Relaxed structures: Cs2NaLiSe2

In Cs2NaLiSe2, every Cs atom was replaced by K or Rb. Each began in the structure of Cs2NaLiSe2, and the atoms and the lattice relaxed within its symmetry.

Cs2NaLiSe2 (P-4m2), relaxed in WC (SIESTA):
{"group": "P-4m2", "cell": {"a": 4.829, "c": 7.929}, "sites": [["Cs", "2g", 0, 0.5, 0.3426], ["Li", "1b", 0.5, 0.5, 0], ["Na", "1a", 0, 0, 0], ["Se", "2g", 0, 0.5, 0.8127]]}

K2NaLiSe2 (P-4m2), relaxed in PBEsol (VASP):
{"group": "P-4m2", "cell": {"a": 4.601, "c": 7.464}, "sites": [["K", "2g", 0, 0.5, 0.3462], ["Li", "1b", 0.5, 0.5, 0], ["Na", "1a", 0, 0, 0], ["Se", "2g", 0, 0.5, 0.7894]]}

K2NaLiSe2 (P-4m2), relaxed in WC (SIESTA):
{"group": "P-4m2", "cell": {"a": 4.612, "c": 7.485}, "sites": [["K", "2g", 0, 0.5, 0.3457], ["Li", "1b", 0.5, 0.5, 0], ["Na", "1a", 0, 0, 0], ["Se", "2g", 0, 0.5, 0.7886]]}

Rb2NaLiSe2 (P-4m2), relaxed in PBEsol (VASP):
{"group": "P-4m2", "cell": {"a": 4.72, "c": 7.628}, "sites": [["Li", "1b", 0.5, 0.5, 0], ["Na", "1a", 0, 0, 0], ["Rb", "2g", 0, 0.5, 0.3436], ["Se", "2g", 0, 0.5, 0.8009]]}

Rb2NaLiSe2 (P-4m2), relaxed in LDA (GPAW):
{"group": "P-4m2", "cell": {"a": 4.631, "c": 7.474}, "sites": [["Li", "1b", 0.5, 0.5, 0], ["Na", "1a", 0, 0, 0], ["Rb", "2g", 0, 0.5, 0.3445], ["Se", "2g", 0, 0.5, 0.7998]]}

Rb2NaLiSe2 (P-4m2), relaxed in r2SCAN (VASP):
{"group": "P-4m2", "cell": {"a": 4.765, "c": 7.66}, "sites": [["Li", "1b", 0.5, 0.5, 0], ["Na", "1a", 0, 0, 0], ["Rb", "2g", 0, 0.5, 0.3432], ["Se", "2g", 0, 0.5, 0.8042]]}

Rb2NaLiSe2 (P-4m2), relaxed in WC (SIESTA):
{"group": "P-4m2", "cell": {"a": 4.732, "c": 7.653}, "sites": [["Li", "1b", 0.5, 0.5, 0], ["Na", "1a", 0, 0, 0], ["Rb", "2g", 0, 0.5, 0.3429], ["Se", "2g", 0, 0.5, 0.8001]]}

Rb2NaLiSe2 (P-4m2), held on the lattice of Cs2NaLiSe2, relaxed in PBEsol (VASP):
{"group": "P-4m2", "cell": {"a": 4.813, "c": 7.924}, "sites": [["Li", "1b", 0.5, 0.5, 0], ["Na", "1a", 0, 0, 0], ["Rb", "2g", 0, 0.5, 0.3394], ["Se", "2g", 0, 0.5, 0.8042]]}

Rb2NaLiSe2 (P-4m2), held on the lattice of Cs2NaLiSe2, relaxed in r2SCAN (VASP):
{"group": "P-4m2", "cell": {"a": 4.87, "c": 8.018}, "sites": [["Li", "1b", 0.5, 0.5, 0], ["Na", "1a", 0, 0, 0], ["Rb", "2g", 0, 0.5, 0.3376], ["Se", "2g", 0, 0.5, 0.8084]]}

Rb2NaLiSe2 (P-4m2), held on the lattice of Cs2NaLiSe2, relaxed in WC (SIESTA):
{"group": "P-4m2", "cell": {"a": 4.829, "c": 7.93}, "sites": [["Li", "1b", 0.5, 0.5, 0], ["Na", "1a", 0, 0, 0], ["Rb", "2g", 0, 0.5, 0.3386], ["Se", "2g", 0, 0.5, 0.8035]]}
